Relaxed structures: WMoS4

Biaxial strain was applied to a sheet of WMoS4 in its plane. Positive strain is tensile. Only the atoms relaxed in the strained cells.

A sheet of WMoS4, -0.5% biaxial strain in its plane, relaxed in PBE (GPAW):
6
Lattice="0 -5.4904 0 3.169 0 0 0 0 16.1392" pbc="T T F"
S 0 -3.658 6.496
S 1.585 -0.915 6.497
Mo 1.585 -4.569 8.07
W 0 -1.834 8.07
S 0 -3.658 9.643
S 1.585 -0.915 9.642

A sheet of WMoS4, +0.5% biaxial strain in its plane, relaxed in PBE (GPAW):
6
Lattice="0 -5.5455 0 3.2009 0 0 0 0 16.1392" pbc="T T F"
S 0 -3.694 6.507
S 1.6 -0.925 6.508
Mo 1.6 -4.614 8.07
W 0 -1.853 8.07
S 0 -3.694 9.632
S 1.6 -0.925 9.631
